Relaxed structures: YTaN2O

Films of YTaN2O were cut with (001), (100) or (110) faces. Each has the bulk's composition, and bare surfaces. Indices refer to the conventional cell of the ordered crystal (Pnma). The in-plane lattice was held at the bulk's, and all atoms relaxed.

YTaN2O (Pnma), relaxed in PBEsol:
{"group": "Pnma", "cell": {"a": 5.681, "b": 7.763, "c": 5.481}, "sites": [["N", "8d", 0.2078, 0.5602, 0.7067], ["O", "4c", 0.0369, 0.75, 0.1159], ["Ta", "4a", 0, 0, 0], ["Y", "4c", 0.0567, 0.25, 0.4763]]}

YTaN2O (Pnma), relaxed in r2SCAN:
{"group": "Pnma", "cell": {"a": 5.697, "b": 7.809, "c": 5.507}, "sites": [["N", "8d", 0.2086, 0.5588, 0.7077], ["O", "4c", 0.0358, 0.75, 0.1136], ["Ta", "4a", 0, 0, 0], ["Y", "4c", 0.0546, 0.25, 0.4768]]}

The (001) surface of YTaN2O (Pnma), 11.0 Å film, relaxed in HSE06:
40
Lattice="5.6827 0 0 0 7.7921 0 0 0 23.4871" pbc="T T F"
N 1.894 0.107 6.706
N 1.894 3.789 6.706
O 5.397 5.844 7.033
Y 3.049 5.844 7.335
Y 3.034 1.948 7.526
Ta 0.29 3.967 7.644
Ta 0.29 7.721 7.644
O 5.396 1.948 7.701
N 3.941 4.223 8.724
N 3.941 7.465 8.724
N 1.013 4.261 9.344
N 1.013 7.427 9.344
O 2.509 1.948 9.696
Ta 2.903 0.015 10.321
Ta 2.903 3.881 10.321
Y 5.324 5.844 10.285
Y 0.257 1.948 10.496
O 2.984 5.844 10.953
N 4.398 0.488 11.498
N 4.398 3.408 11.498
N 1.557 0.488 11.989
N 1.557 3.408 11.989
O 0.142 5.844 12.534
Y 3.098 1.948 12.991
Ta 0.061 0.015 13.166
Ta 0.061 3.881 13.166
Y 2.483 5.844 13.202
O 5.35 1.948 13.791
N 3.855 4.261 14.143
N 3.855 7.427 14.143
N 1.099 4.223 14.763
N 1.099 7.465 14.763
O 2.554 1.948 15.786
Ta 3.132 3.967 15.843
Ta 3.132 7.721 15.843
Y 0.192 1.948 15.961
Y 0.208 5.844 16.152
O 2.555 5.844 16.454
N 4.735 0.107 16.781
N 4.735 3.789 16.781

The (001) surface of YTaN2O (Pnma), 11.0 Å film, relaxed in PBEsol:
40
Lattice="5.6812 0 0 0 7.7628 0 0 0 23.4871" pbc="T T F"
N 1.912 0.104 6.736
N 1.912 3.777 6.736
O 5.395 5.822 7.042
Y 3.051 5.822 7.354
Y 3.046 1.941 7.546
O 5.411 1.941 7.747
Ta 0.286 3.955 7.662
Ta 0.286 7.69 7.662
N 3.948 4.208 8.738
N 3.948 7.436 8.738
N 1.009 4.256 9.369
N 1.009 7.388 9.369
O 2.497 1.941 9.692
Ta 2.886 0.018 10.34
Ta 2.886 3.864 10.34
Y 5.293 5.822 10.282
Y 0.254 1.941 10.475
O 2.981 5.822 10.97
N 4.402 0.503 11.506
N 4.402 3.378 11.506
N 1.562 0.503 11.981
N 1.562 3.378 11.981
O 0.141 5.822 12.517
Y 3.094 1.941 13.012
Ta 0.045 0.018 13.147
Ta 0.045 3.864 13.147
Y 2.453 5.822 13.205
O 5.337 1.941 13.796
N 3.849 4.256 14.118
N 3.849 7.388 14.118
N 1.107 4.208 14.75
N 1.107 7.436 14.75
O 2.571 1.941 15.74
Ta 3.126 3.955 15.825
Ta 3.126 7.69 15.825
Y 0.205 1.941 15.941
Y 0.21 5.822 16.133
O 2.554 5.822 16.445
N 4.753 0.104 16.751
N 4.753 3.777 16.751

The (001) surface of YTaN2O (Pnma), 11.0 Å film, relaxed in r2SCAN:
40
Lattice="5.697 0 0 0 7.8089 0 0 0 23.4871" pbc="T T F"
N 1.899 0.108 6.7
N 1.899 3.796 6.7
O 5.415 5.857 7.03
Y 3.056 5.857 7.323
Y 3.046 1.952 7.518
Ta 0.29 3.976 7.641
Ta 0.29 7.737 7.641
O 5.421 1.952 7.728
N 3.95 4.235 8.722
N 3.95 7.478 8.722
N 1.017 4.275 9.341
N 1.017 7.439 9.341
O 2.515 1.952 9.691
Ta 2.908 0.016 10.323
Ta 2.908 3.889 10.323
Y 5.331 5.857 10.281
Y 0.254 1.952 10.479
O 2.988 5.857 10.956
N 4.409 0.492 11.499
N 4.409 3.413 11.499
N 1.561 0.492 11.988
N 1.561 3.413 11.988
O 0.14 5.857 12.531
Y 3.102 1.952 13.008
Ta 0.059 0.016 13.164
Ta 0.059 3.889 13.164
Y 2.482 5.857 13.206
O 5.363 1.952 13.796
N 3.865 4.275 14.146
N 3.865 7.439 14.146
N 1.102 4.235 14.765
N 1.102 7.478 14.765
O 2.572 1.952 15.759
Ta 3.138 3.976 15.846
Ta 3.138 7.737 15.846
Y 0.197 1.952 15.969
Y 0.207 5.857 16.164
O 2.567 5.857 16.457
N 4.748 0.108 16.787
N 4.748 3.796 16.787

The (100) surface of YTaN2O (Pnma), 11.4 Å film, relaxed in HSE06:
40
Lattice="7.7921 0 0 0 5.4943 0 0 0 23.8833" pbc="T T F"
N 4.026 4.424 6.704
N 7.662 4.424 6.704
Y 1.948 5.275 7.295
O 5.844 2.129 7.423
Ta 4.016 2.922 7.819
Ta 7.672 2.922 7.819
Y 5.844 5.443 7.802
O 1.948 3.18 7.962
N 0.458 1.03 8.747
N 3.438 1.03 8.747
N 4.406 3.824 9.411
N 7.282 3.824 9.411
Y 1.948 2.651 10.238
O 5.844 0.636 10.267
Ta 0.013 0.142 10.412
Ta 3.883 0.142 10.412
O 1.948 4.873 10.667
Y 5.844 2.874 10.967
N 0.426 1.6 11.651
N 3.47 1.6 11.651
N 4.322 4.347 12.232
N 7.366 4.347 12.232
Y 1.948 0.127 12.916
O 5.844 2.125 13.216
Ta 3.909 2.889 13.471
Ta 7.779 2.889 13.471
O 1.948 3.383 13.617
Y 5.844 5.398 13.645
N 0.51 1.077 14.472
N 3.386 1.077 14.472
N 4.354 3.778 15.136
N 7.334 3.778 15.136
O 5.844 0.433 15.921
Ta 0.12 0.174 16.065
Ta 3.776 0.174 16.065
Y 1.948 2.696 16.082
O 1.948 4.876 16.46
Y 5.844 2.528 16.589
N 0.13 1.677 17.179
N 3.766 1.677 17.179

The (100) surface of YTaN2O (Pnma), 11.4 Å film, relaxed in PBEsol:
40
Lattice="7.7628 0 0 0 5.4805 0 0 0 23.8833" pbc="T T F"
N 4.018 4.431 6.718
N 7.626 4.431 6.718
Y 1.941 5.269 7.301
O 5.822 2.118 7.42
Ta 4 2.904 7.821
Ta 7.644 2.904 7.821
Y 5.822 5.425 7.831
O 1.941 3.178 7.963
N 0.472 1.031 8.755
N 3.409 1.031 8.755
N 4.4 3.815 9.417
N 7.244 3.815 9.417
Y 1.941 2.633 10.23
O 5.822 0.643 10.266
Ta 0.011 0.129 10.424
Ta 3.871 0.129 10.424
O 1.941 4.849 10.672
Y 5.822 2.86 10.971
N 0.431 1.605 11.661
N 3.45 1.605 11.661
N 4.312 4.345 12.222
N 7.332 4.345 12.222
Y 1.941 0.12 12.913
O 5.822 2.109 13.211
Ta 3.892 2.869 13.459
Ta 7.752 2.869 13.459
O 1.941 3.383 13.618
Y 5.822 5.373 13.653
N 0.519 1.074 14.467
N 3.362 1.074 14.467
N 4.354 3.771 15.128
N 7.291 3.771 15.128
O 5.822 0.438 15.92
Ta 0.119 0.164 16.062
Ta 3.763 0.164 16.062
Y 1.941 2.685 16.052
O 1.941 4.858 16.463
Y 5.822 2.528 16.582
N 0.137 1.691 17.165
N 3.745 1.691 17.165

The (100) surface of YTaN2O (Pnma), 11.4 Å film, relaxed in r2SCAN:
40
Lattice="7.8089 0 0 0 5.5067 0 0 0 23.8833" pbc="T T F"
N 4.04 4.435 6.692
N 7.673 4.435 6.692
Y 1.952 5.293 7.277
O 5.857 2.136 7.419
Ta 4.023 2.926 7.809
Ta 7.69 2.926 7.809
Y 5.857 5.455 7.793
O 1.952 3.191 7.952
N 0.462 1.033 8.742
N 3.443 1.033 8.742
N 4.414 3.83 9.404
N 7.3 3.83 9.404
Y 1.952 2.658 10.234
O 5.857 0.636 10.262
Ta 0.013 0.141 10.409
Ta 3.891 0.141 10.409
O 1.952 4.883 10.665
Y 5.857 2.878 10.964
N 0.427 1.604 11.651
N 3.477 1.604 11.651
N 4.332 4.357 12.233
N 7.382 4.357 12.233
Y 1.952 0.124 12.92
O 5.857 2.13 13.219
Ta 3.918 2.894 13.474
Ta 7.796 2.894 13.474
O 1.952 3.389 13.621
Y 5.857 5.411 13.649
N 0.509 1.077 14.479
N 3.395 1.077 14.479
N 4.366 3.786 15.141
N 7.347 3.786 15.141
O 5.857 0.438 15.931
Ta 0.119 0.173 16.075
Ta 3.785 0.173 16.075
Y 1.952 2.702 16.091
O 1.952 4.89 16.465
Y 5.857 2.54 16.607
N 0.136 1.682 17.191
N 3.768 1.682 17.191

The (110) surface of YTaN2O (Pnma), 9.2 Å film, relaxed in HSE06:
40
Lattice="5.4943 0 0 0 9.6441 0 0 0 22.0035" pbc="T T F"
N 0.654 1.535 6.478
N 3.685 8.67 6.638
Y 2.768 0.982 6.741
O 2.981 5.344 7.025
Ta 2.9 7.163 7.503
Ta 0.147 2.838 7.711
N 1.112 7.271 8.251
Y 5.316 9.176 8.275
N 4.038 2.083 8.373
O 2.018 0.112 8.75
O 5.265 4.67 8.663
Y 3.059 4.387 9.007
N 1.452 2.677 9.081
N 3.991 7.185 9.075
Ta 0.27 6.282 9.677
Ta 2.772 1.299 10.016
N 4.338 0.135 10.443
N 1.699 5.306 10.663
O 3.479 3.06 10.946
Y 0.251 3.301 10.994
Y 2.999 7.578 11.01
O 0.732 7.819 11.058
N 4.446 5.573 11.34
N 1.591 1.099 11.561
Ta 0.024 9.58 11.987
Ta 3.018 4.597 12.327
N 1.244 3.694 12.929
N 4.199 8.202 12.923
Y 0.312 6.491 12.996
O 4.765 1.123 13.254
O 2.518 6.209 13.341
N 1.291 8.796 13.63
Y 2.569 1.703 13.728
N 3.859 3.608 13.752
Ta 2.894 8.041 14.292
Ta 0.153 3.716 14.5
O 0.234 5.535 14.978
Y 0.021 0.253 15.262
N 0.938 2.209 15.365
N 3.401 9.344 15.526

The (110) surface of YTaN2O (Pnma), 9.2 Å film, relaxed in PBEsol:
40
Lattice="5.4805 0 0 0 9.6196 0 0 0 22.0035" pbc="T T F"
N 0.609 1.408 6.557
N 3.664 8.654 6.639
Y 2.753 0.974 6.792
O 2.969 5.314 7.03
Ta 2.877 7.141 7.509
Ta 0.145 2.82 7.715
N 1.078 7.254 8.221
Y 5.313 9.167 8.24
N 4.031 2.091 8.42
O 5.267 4.653 8.664
O 2.023 0.084 8.774
Y 3.064 4.387 9.021
N 1.466 2.654 9.069
N 3.964 7.152 9.081
Ta 0.266 6.274 9.681
Ta 2.79 1.287 10.033
N 4.346 0.109 10.419
N 1.695 5.282 10.677
O 3.484 3.052 10.959
Y 0.26 3.289 10.981
Y 3.001 7.562 11.022
O 0.743 7.799 11.045
N 4.435 5.569 11.327
N 1.606 1.123 11.584
Ta 0.05 9.565 11.971
Ta 3.006 4.577 12.323
N 1.223 3.699 12.922
N 4.206 8.197 12.935
Y 0.324 6.464 12.983
O 4.763 1.148 13.229
O 2.527 6.198 13.339
N 1.291 8.761 13.583
Y 2.573 1.684 13.763
N 3.818 3.597 13.783
Ta 2.885 8.031 14.289
Ta 0.137 3.711 14.495
O 0.229 5.538 14.974
Y 0.012 0.258 15.211
N 0.924 2.198 15.365
N 3.35 9.443 15.447

The (110) surface of YTaN2O (Pnma), 9.2 Å film, relaxed in r2SCAN:
40
Lattice="5.5067 0 0 0 9.6662 0 0 0 22.0035" pbc="T T F"
N 0.633 1.463 6.524
N 3.686 8.679 6.618
Y 2.78 0.972 6.738
O 2.986 5.344 7.011
Ta 2.905 7.17 7.493
Ta 0.143 2.832 7.711
N 1.114 7.277 8.237
Y 5.347 9.195 8.247
N 4.033 2.108 8.373
O 5.28 4.677 8.656
O 2.044 0.09 8.764
Y 3.062 4.392 9.001
N 1.441 2.663 9.088
N 3.998 7.195 9.065
Ta 0.268 6.29 9.673
Ta 2.789 1.298 10.025
N 4.376 0.153 10.425
N 1.701 5.316 10.664
O 3.482 3.067 10.955
Y 0.246 3.296 11.007
Y 2.999 7.608 10.997
O 0.729 7.837 11.049
N 4.454 5.588 11.34
N 1.622 1.085 11.578
Ta 0.036 9.606 11.979
Ta 3.022 4.613 12.33
N 1.244 3.709 12.939
N 4.195 8.241 12.915
Y 0.309 6.511 13.003
O 4.797 1.148 13.24
O 2.526 6.227 13.347
N 1.279 8.796 13.63
Y 2.594 1.709 13.757
N 3.867 3.627 13.766
Ta 2.896 8.072 14.293
Ta 0.152 3.734 14.51
O 0.233 5.56 14.993
Y 0.027 0.265 15.266
N 0.932 2.224 15.385
N 3.386 9.441 15.48
